Monoclinic Al3InP2AsSb from first principles

Al3InP2AsSb was derived from In4P2AsSb (Pm; itself made from In4P3As by substitution) by replacing 75% of the In by Al in an ordered pattern.

How was it computed?
We optimised the atoms and lattice with plane-wave r2SCAN in VASP, keeping the symmetry. For comparison we relaxed it with PBEsol (VASP) and the machine-learned potential PET-OMat-S+D3(BJ).

Computing times, on virtual CPUs of a shared AMD EPYC server
Method | k-points | One run
r2SCAN (VASP) | 4×6×4 | 3.8 min on 1 CPU
PBEsol (VASP) | 4×6×4 | 91 s on 1 CPU
revTPSS (VASP) | 4×6×4 | 4.9 min on 1 CPU
PET-OMat-S+D3(BJ) | n/a | under 1 s on 1 CPU
One run is the wall time to compute the 8-atom cell from scratch, at fixed geometry with those k-points, plus any analysis of its bands, orbitals and charges, which differs between methods.

The formation energy's elemental references include orthorhombic P.

Where are the atoms?
The crystal is monoclinic (Pm). Its primitive cell in extended XYZ format, in Å:
8
Lattice="7.1237 0 -0.0058 0 4.1064 0 -2.3706 0 6.6872" pbc="T T T"
P 2.469 0 0.864
P 5.828 2.053 0.889
As 1.201 2.053 4.184
In 0.002 0 0.126
Al -1.072 2.053 3.233
Al 3.554 2.053 0.065
Al 2.28 0 3.255
Sb 4.746 0 4.082

What does the calculation predict?
Property | Method and value
Band gap (eV) | r2SCAN gives 1.08, PBEsol gives 0.63
Formation energy (eV/atom) | r2SCAN gives −0.462, PBEsol gives −0.298, PET-OMat-S+D3(BJ) gives −0.279
Volume per atom (Å³) | r2SCAN gives 24.45, PBEsol gives 24.32, PET-OMat-S+D3(BJ) gives 24.20
Bulk modulus (GPa) | PET-OMat-S+D3(BJ) gives 67
Harmonic-mean electron mass (m_e) | PBEsol gives 0.153

In r2SCAN the gap is nearly direct. The tight-binding model GFN1-xTB has no result, as it failed a test of convergence.

What is known of its stability?
At 0 K, r2SCAN finds no imaginary vibration at the zone centre. Its r2SCAN energy of mixing from In4P2AsSb and Al4P2AsSb in the Pm structure is +10 meV/atom.